Relaxed structures: InAl2P2As

The amount of Se in InAl2P2As was varied, by putting it in place of one P atom (next to 3 Al and 1 In) in cells of 24 and 12 atoms. In each cell the atoms and the lattice relaxed.

Se substituting for P (next to 3 Al and 1 In) in InAl2P2As (P3m1), 12.5% Se, spin-polarized, relaxed in PBEsol (GPAW):
{"group": "P3m1", "cell": {"a": 8.078, "c": 9.824}, "sites": [["Al", "1b", "1/3", "2/3", 0.0006], ["Al", "1c", "2/3", "1/3", 0.3345], ["Al", "3d", 0.1765, 0.353, 0.3289], ["Al", "3d", 0.3351, 0.1676, 0.0011], ["As", "1c", "2/3", "1/3", 0.0845], ["As", "3d", 0.1664, 0.3329, 0.0806], ["In", "1a", 0, 0, 0.6856], ["In", "3d", 0.0023, 0.5012, 0.6648], ["P", "1b", "1/3", "2/3", 0.7605], ["P", "3d", 0.3388, 0.1694, 0.7609], ["P", "3d", 0.5007, 0.0015, 0.4061], ["Se", "1a", 0, 0, 0.4073]]}

Se substituting for P (next to 3 Al and 1 In) in InAl2P2As (P3m1), 25% Se, relaxed in PBEsol (GPAW):
12
Lattice="2.0269 -3.5107 0 -4.0538 0 0 0 0 -20.0177" pbc="T T T"
Al 0 0 -19.903
P 0 0 -17.552
In -2.027 -1.17 -16.63
P -2.027 -1.17 -14.083
Al 0 -2.34 -13.392
As 0 -2.34 -10.918
Al 0 0 -10.125
P 0 0 -7.753
In -2.027 -1.17 -6.877
Se -2.027 -1.17 -4.051
Al 0 -2.34 -3.129
As 0 -2.34 -0.698
